Relaxed structures: Fe8CoNi7

The amount of Cu in Fe8CoNi7 was varied, by putting it in place of one Ni atom (site 4 of 5) in cells of 32 and 16 atoms. In each cell the atoms and the lattice relaxed.

Cu substituting for Ni (site 4 of 5) in Fe8CoNi7 (P2/m), 7.14% Cu, spin-polarized, relaxed in PBEsol:
32
Lattice="-4.3028 4.9532 -0.0251 -4.3028 -4.9532 -0.0251 2.8683 0 8.1165" pbc="T T T"
Fe -4.296 -3.724 -0.01
Fe -4.296 -1.23 -0.01
Ni -6.451 -0.005 -0.038
Ni -2.149 0.005 -0.013
Fe -4.306 1.241 -0.023
Fe -4.306 3.712 -0.023
Ni -3.579 -2.477 1.99
Fe -5.732 -1.243 2.005
Fe -1.431 -1.242 2.021
Ni -3.581 0.004 2.006
Fe -5.733 1.242 1.995
Fe -1.429 1.243 2.031
Ni -3.581 2.477 1.99
Ni -3.581 4.95 2.006
Fe -2.877 -3.717 4.018
Co -5.011 -2.477 4.026
Co -0.724 -2.477 4.048
Fe -2.877 -1.236 4.018
Ni -5.023 0.005 4.021
Ni -0.72 -0.005 4.047
Fe -2.865 1.249 4.032
Fe -2.865 3.704 4.032
Fe -4.323 -1.234 6.04
Fe -4.292 1.238 6.042
Cu -2.158 -2.477 6.072
Fe 0.011 -1.238 6.067
Ni -2.156 -0.001 6.059
Ni 2.147 0.001 6.084
Fe -0.02 1.234 6.066
Ni -2.157 2.477 6.077
Ni -3.583 -2.477 8.078
Ni 0.712 -2.477 8.101

Cu substituting for Ni (site 4 of 5) in Fe8CoNi7 (P2/m), 14.3% Cu, spin-polarized, relaxed in PBEsol:
16
Lattice="4.3142 0 0.0333 0 4.9499 0 -1.4228 0 8.0909" pbc="T T T"
Fe 0.004 1.231 0.016
Fe 0.004 3.719 0.016
Ni 0.729 0 2.034
Ni 0.73 2.475 2.017
Fe 2.887 1.242 2.057
Fe 2.887 3.708 2.057
Fe 1.441 1.24 4.046
Fe 1.441 3.71 4.046
Ni 3.596 0 4.081
Co -0.709 2.475 4.053
Ni 2.163 0 6.089
Fe 0.005 1.228 6.068
Cu 2.162 2.475 6.104
Fe 0.005 3.722 6.068
Ni 0.739 0 8.106
Ni 0.732 2.475 8.103
